Computed properties of AuBO2 (C2/c)

This crystal was derived from AgBO2 (C2/c) by replacing Ag by Au.

Method
VASP relaxed the cell in HSE06+D3, with PBE PAW potentials (B, O, Au), a 520 eV cutoff, Gaussian smearing of 0.02 eV, 25% exact exchange screened at 0.2 1/Å, and energies, forces and stresses corrected to twice the k-points along each axis by r2SCAN's change. That geometry also served for the hybrid DD-r2SCANH (VASP). A copy was also relaxed with r2SCAN+D3(BJ) (VASP).

Computing times, on virtual CPUs of a shared Intel Xeon server
Method | k-points | One run
HSE06+D3 (VASP) | 3×3×4 | 5.2 min on 4 CPUs
r2SCAN+D3(BJ) (VASP) | 6×6×7 | 3.6 min on 1 CPU
DD-r2SCANH (VASP) | 3×3×4 | 95 s on 8 CPUs
HSE06+BSE (VASP) | 6×6×8 | 28 min on 16 CPUs
One run is the wall time to compute the 8-atom cell from scratch, at fixed geometry with those k-points, plus any analysis of its bands, orbitals and charges, which differs between methods. One run of DD-r2SCANH (VASP) leaves out the run for its permittivity. Semilocal runs correct the energies, forces and stresses of HSE06+D3 (VASP) for a coarse k-mesh, and a single run's time leaves them out. The time of a method with +BSE in its name includes its semilocal bands and screening, but not the run whose gap it borrows.

A machine-learned potential finds that this structure, once disturbed, distorts and gains at least 63 meV per atom. HSE06+D3 (VASP): In tests on layered crystals, this functional mostly had a layer's own lattice within 1%, but put the layers 2 to 3% too far apart. DD-r2SCANH is a dielectric-dependent global hybrid on r2SCAN, whose share of exact exchange is 1/ε∞. By the cell's electronic permittivity in PBEsol, 1/ε∞ is 24.0%. The HSE06+D3 k-mesh is coarse, which can put its gap about 0.05 eV off.

Structure
The crystal is monoclinic, C2/c (No. 15), with a = 5.952 Å, b = 9.371 Å, c = 4.086 Å, β = 109.9°. Its sites are B 4e (0, 0.500, 1/4); O 8f (0.132, 0.582, 0.065); Au 4e (0, 0.106, 1/4). B has 4 O at 1.47 to 1.48 Å.

Properties
Property | Method and value
Band gap (eV) | HSE06+D3 gives 3.10, r2SCAN+D3(BJ) gives 1.83, DD-r2SCANH gives 3.91
Formation energy (eV/atom) | r2SCAN+D3(BJ) gives −1.412
Volume per atom (Å³) | HSE06+D3 gives 13.40, r2SCAN+D3(BJ) gives 12.99
Harmonic-mean electron mass (m_e) | r2SCAN+D3(BJ) gives 0.764
Harmonic-mean hole mass (m_e) | r2SCAN+D3(BJ) gives 1.72

Excitons were added by the Bethe-Salpeter equation (HSE06+BSE, in VASP), on r2SCAN bands moved rigidly to the gap of HSE06+D3. The equation's k-mesh and limited bands can put its refractive index 5% off, or 10% near the absorption edge. HSE06's gap is often 1 to 3 eV too narrow in a wide-gap crystal, and about 1 eV in a thin film, which puts the excitons too low by as much, and an index up to 15% too high. In HSE06+BSE, the mean refractive index at 589 nm is 2.19.

Stability
At 0 K, rev-vdW-DF2 in the program VASP finds almost no stiffness against one strain, though local-orbital BLYP+D3(BJ) in the program SIESTA finds no imaginary vibration at the zone centre.